RuNi3Si2 (Pmc21)

This crystal was modelled from RuNi3Ge2 (Pmc21) by replacing Ge by Si.

We optimised the atoms and lattice with plane-wave r2SCAN in VASP, keeping the symmetry. For comparison we relaxed it with PBEsol (VASP) and the machine-learned potential PET-OMat-S.

Computing times, on virtual CPUs of a shared Intel Xeon server
Method | k-points | One run
r2SCAN (VASP) | 9×5×6 | not given
r2SCAN (GPAW) | 9×5×6 | 6.8 min on 8 CPUs
PBEsol (VASP) | 9×5×6 | not given
PET-OMat-S | n/a | under 1 s on 1 CPU
One run is the wall time to compute the 12-atom cell from scratch, at fixed geometry with those k-points, plus any analysis of its bands, orbitals and charges, which differs between methods.

The properties listed below are for a state with no moment on Ni. The density of states is a broadened average over interpolated bands, and can be 20% or more from the value at the Fermi level itself.

Property | Method and value
Formation energy (eV/atom) | r2SCAN gives −0.545, PBEsol gives −0.607, PET-OMat-S gives −0.529
Volume per atom (Å³) | r2SCAN gives 11.46, PBEsol gives 11.37, PET-OMat-S gives 11.72
Bulk modulus (GPa) | PET-OMat-S gives 210
Density of states within 0.4 eV of E_F (states/eV per atom) | r2SCAN gives 0.57, PBEsol gives 0.60

It has no band gap in r2SCAN, and the states at the Fermi level are mainly Ni d and Ru d.

At 0 K, PET-OMat-S finds no imaginary vibration in a supercell of 24 atoms.

The crystal is orthorhombic (Pmc21). Its primitive cell in fractional coordinates:
a, b, c = 3.6, 6.885, 5.546 Å; α, β, γ = 90°, 90°, 90°
Ni 0 0.0734 0.9971
Ni 0 0.9266 0.4971
Ni 0 0.3023 0.6048
Ni 0 0.6977 0.1048
Ni 0.5 0.1849 0.3105
Ni 0.5 0.8151 0.8105
Si 0 0.374 0.2077
Si 0 0.626 0.7077
Si 0.5 0.124 0.7134
Si 0.5 0.876 0.2134
Ru 0.5 0.433 0.9255
Ru 0.5 0.567 0.4255